Relaxed structures: ZrTa5Ru6

Films of ZrTa5Ru6 with (001) faces were cut to different thicknesses. Each has the bulk's composition, and bare surfaces. Indices refer to the conventional cell of the ordered crystal (P2/m). On the cubic axes of the simpler crystal in which Zr and Ta aren't told apart, (001) is of the type {110}. The in-plane lattice was held at the bulk's, and all atoms relaxed.

ZrTa5Ru6 (P2/m), relaxed in PBEsol:
{"group": "P2/m", "cell": {"a": 4.507, "b": 6.134, "c": 7.02, "beta": 104.2}, "sites": [["Ru", "2j", 0.5, 0.2549, 0], ["Ru", "4o", 0.1286, 0.253, 0.3195], ["Ta", "1b", 0, 0.5, 0], ["Ta", "2m", 0.3547, 0, 0.6544], ["Ta", "2n", 0.3551, 0.5, 0.6572], ["Zr", "1a", 0, 0, 0]]}

The (001) surface of ZrTa5Ru6 (P2/m), 6.8 Å film, relaxed in r2SCAN:
12
Lattice="4.5235 0 0 0 6.1701 0 0 0 17.7037" pbc="T T F"
Ta 3.99 0 6.551
Ta 3.99 3.085 6.563
Ru 1.728 1.564 6.737
Ru 1.728 4.606 6.737
Zr 1.728 0 8.852
Ru 3.99 1.573 8.852
Ta 1.728 3.085 8.852
Ru 3.99 4.597 8.852
Ru 1.728 1.564 10.966
Ru 1.728 4.606 10.966
Ta 3.99 3.085 11.141
Ta 3.99 0 11.152

The (001) surface of ZrTa5Ru6 (P2/m), 6.8 Å film, relaxed in PBEsol:
12
Lattice="4.5072 0 0 0 6.1339 0 0 0 17.7037" pbc="T T F"
Ta 3.976 0 6.574
Ta 3.976 3.067 6.584
Ru 1.722 1.554 6.743
Ru 1.722 4.58 6.743
Zr 1.722 0 8.852
Ru 3.976 1.56 8.852
Ta 1.722 3.067 8.852
Ru 3.976 4.574 8.852
Ru 1.722 1.554 10.961
Ru 1.722 4.58 10.961
Ta 3.976 0 11.13
Ta 3.975 3.067 11.12

The (001) surface of ZrTa5Ru6 (P2/m), 13.6 Å film, relaxed in r2SCAN:
24
Lattice="4.5235 0 0 0 6.1701 0 0 0 24.5093" pbc="T T F"
Ta 3.982 0 6.534
Ta 3.978 3.085 6.526
Ru 1.713 1.561 6.719
Ru 1.713 4.609 6.719
Zr 1.723 0 8.824
Ru 3.987 1.577 8.801
Ta 1.717 3.085 8.785
Ru 3.987 4.593 8.801
Ru 1.684 1.567 11.024
Ru 1.684 4.603 11.024
Ta 3.92 0 11.204
Ta 3.913 3.085 11.168
Ta 1.264 0 13.305
Ta 1.272 3.085 13.341
Ru 3.5 1.567 13.486
Ru 3.5 4.603 13.486
Zr 3.462 0 15.685
Ru 1.198 1.577 15.708
Ta 3.467 3.085 15.724
Ru 1.198 4.593 15.708
Ru 3.472 1.561 17.79
Ru 3.472 4.609 17.79
Ta 1.203 0 17.975
Ta 1.206 3.085 17.983

The (001) surface of ZrTa5Ru6 (P2/m), 13.6 Å film, relaxed in PBEsol:
24
Lattice="4.5072 0 0 0 6.1339 0 0 0 24.5093" pbc="T T F"
Ta 3.969 0 6.578
Ta 3.965 3.067 6.571
Ru 1.708 1.55 6.748
Ru 1.708 4.584 6.748
Zr 1.718 0 8.85
Ru 3.973 1.565 8.824
Ta 1.714 3.067 8.815
Ru 3.973 4.569 8.824
Ru 1.678 1.557 11.034
Ru 1.678 4.577 11.034
Ta 3.907 0 11.21
Ta 3.901 3.067 11.179
Ta 1.258 0 13.299
Ta 1.265 3.067 13.33
Ru 3.488 1.557 13.476
Ru 3.488 4.577 13.476
Zr 3.448 0 15.659
Ru 1.193 1.565 15.686
Ta 3.452 3.067 15.694
Ru 1.193 4.569 15.686
Ru 3.458 1.55 17.761
Ru 3.458 4.584 17.761
Ta 1.197 0 17.931
Ta 1.2 3.067 17.938

The (001) surface of ZrTa5Ru6 (P2/m), 20.4 Å film, relaxed in r2SCAN:
36
Lattice="4.5235 0 0 0 6.1701 0 0 0 31.3149" pbc="T T F"
Ta 3.981 0 6.509
Ta 3.978 3.085 6.5
Ru 1.713 1.56 6.694
Ru 1.713 4.61 6.694
Zr 1.72 0 8.798
Ru 3.983 1.577 8.778
Ta 1.716 3.085 8.76
Ru 3.983 4.594 8.778
Ru 1.677 1.566 11.004
Ru 1.677 4.604 11.004
Ta 3.91 3.085 11.139
Ta 3.917 0 11.176
Ta 1.256 0 13.281
Ta 1.259 3.085 13.305
Ru 3.479 1.564 13.476
Ru 3.479 4.606 13.476
Zr 3.456 0 15.657
Ru 1.195 1.577 15.657
Ta 3.456 3.085 15.657
Ru 1.195 4.593 15.657
Ru 3.434 1.564 17.839
Ru 3.434 4.606 17.839
Ta 1.133 0 18.034
Ta 1.13 3.085 18.01
Ta 2.996 0 20.139
Ta 3.003 3.085 20.176
Ru 0.712 1.566 20.311
Ru 0.712 4.604 20.311
Zr 0.669 0 22.517
Ru 2.93 1.577 22.537
Ru 2.93 4.594 22.537
Ta 0.673 3.085 22.555
Ru 0.676 1.56 24.621
Ru 0.676 4.61 24.621
Ta 2.932 0 24.806
Ta 2.935 3.085 24.815

The (001) surface of ZrTa5Ru6 (P2/m), 20.4 Å film, relaxed in PBEsol:
36
Lattice="4.5072 0 0 0 6.1339 0 0 0 31.3149" pbc="T T F"
Ta 3.964 0 6.58
Ta 3.962 3.067 6.571
Ru 1.704 1.55 6.75
Ru 1.704 4.584 6.75
Zr 1.713 0 8.849
Ru 3.967 1.565 8.827
Ta 1.71 3.067 8.815
Ru 3.967 4.569 8.827
Ru 1.666 1.555 11.04
Ru 1.666 4.579 11.04
Ta 3.899 0 11.204
Ta 3.894 3.067 11.175
Ta 1.25 0 13.299
Ta 1.254 3.067 13.321
Ru 3.468 1.553 13.488
Ru 3.468 4.581 13.488
Zr 3.444 0 15.657
Ru 1.19 1.564 15.657
Ta 3.444 3.067 15.657
Ru 1.19 4.569 15.657
Ru 3.42 1.553 17.827
Ru 3.42 4.581 17.827
Ta 1.131 0 18.015
Ta 1.127 3.067 17.994
Ta 2.988 0 20.11
Ta 2.993 3.067 20.14
Ru 0.714 1.555 20.275
Ru 0.714 4.579 20.275
Zr 0.668 0 22.466
Ru 2.921 1.565 22.488
Ta 0.671 3.067 22.5
Ru 2.921 4.569 22.488
Ru 0.676 1.55 24.565
Ru 0.676 4.584 24.565
Ta 2.924 0 24.735
Ta 2.926 3.067 24.744
